Relaxed structures: SnMoS4

A uniaxial stress strained SnMoS4 along [0001]. Positive strain is tensile. The atoms and the rest of the lattice relaxed, so that the only stress is the imposed one.

SnMoS4 (P-6m2), +1.5% uniaxial strain along [0001], relaxed in PBE+D3(BJ) (VASP):
{"group": "P-6m2", "cell": {"a": 3.365, "c": 12.058}, "sites": [["Mo", "1e", "2/3", "1/3", 0], ["S", "2h", "1/3", "2/3", 0.1245], ["S", "2i", "2/3", "1/3", 0.3635], ["Sn", "1d", "1/3", "2/3", 0.5]]}

SnMoS4 (P-6m2), +1.5% uniaxial strain along [0001], relaxed in LDA (GPAW):
{"group": "P-6m2", "cell": {"a": 3.331, "c": 11.858}, "sites": [["Mo", "1e", "2/3", "1/3", 0], ["S", "2h", "1/3", "2/3", 0.1254], ["S", "2i", "2/3", "1/3", 0.3624], ["Sn", "1d", "1/3", "2/3", 0.5]]}

SnMoS4 (P-6m2), +3% uniaxial strain along [0001], relaxed in PBE+D3(BJ) (VASP):
{"group": "P-6m2", "cell": {"a": 3.364, "c": 12.236}, "sites": [["Mo", "1e", "2/3", "1/3", 0], ["S", "2h", "1/3", "2/3", 0.1229], ["S", "2i", "2/3", "1/3", 0.3654], ["Sn", "1d", "1/3", "2/3", 0.5]]}

SnMoS4 (P-6m2), +3% uniaxial strain along [0001], relaxed in LDA (GPAW):
{"group": "P-6m2", "cell": {"a": 3.329, "c": 12.033}, "sites": [["Mo", "1e", "2/3", "1/3", 0], ["S", "2h", "1/3", "2/3", 0.1237], ["S", "2i", "2/3", "1/3", 0.3643], ["Sn", "1d", "1/3", "2/3", 0.5]]}

SnMoS4 (P-6m2), +4.5% uniaxial strain along [0001], relaxed in PBE+D3(BJ) (VASP):
{"group": "P-6m2", "cell": {"a": 3.363, "c": 12.414}, "sites": [["Mo", "1e", "2/3", "1/3", 0], ["S", "2h", "1/3", "2/3", 0.1212], ["S", "2i", "2/3", "1/3", 0.3673], ["Sn", "1d", "1/3", "2/3", 0.5]]}

SnMoS4 (P-6m2), +4.5% uniaxial strain along [0001], relaxed in LDA (GPAW):
{"group": "P-6m2", "cell": {"a": 3.328, "c": 12.208}, "sites": [["Mo", "1e", "2/3", "1/3", 0], ["S", "2h", "1/3", "2/3", 0.122], ["S", "2i", "2/3", "1/3", 0.3663], ["Sn", "1d", "1/3", "2/3", 0.5]]}

SnMoS4 (P-6m2), +4.5% uniaxial strain along [0001], relaxed in r2SCAN+rVV10 (VASP):
{"group": "P-6m2", "cell": {"a": 3.376, "c": 12.79}, "sites": [["Mo", "1e", "2/3", "1/3", 0], ["S", "2h", "1/3", "2/3", 0.1174], ["S", "2i", "2/3", "1/3", 0.3725], ["Sn", "1d", "1/3", "2/3", 0.5]]}

SnMoS4 (P-6m2), +4.5% uniaxial strain along [0001], other dimensions held, relaxed in PBE+D3(BJ) (VASP):
{"group": "P-6m2", "cell": {"a": 3.367, "c": 12.414}, "sites": [["Mo", "1e", "2/3", "1/3", 0], ["S", "2h", "1/3", "2/3", 0.1211], ["S", "2i", "2/3", "1/3", 0.3673], ["Sn", "1d", "1/3", "2/3", 0.5]]}

SnMoS4 (P-6m2), +4.5% uniaxial strain along [0001], other dimensions held, relaxed in LDA (GPAW):
{"group": "P-6m2", "cell": {"a": 3.333, "c": 12.208}, "sites": [["Mo", "1e", "2/3", "1/3", 0], ["S", "2h", "1/3", "2/3", 0.1219], ["S", "2i", "2/3", "1/3", 0.3663], ["Sn", "1d", "1/3", "2/3", 0.5]]}
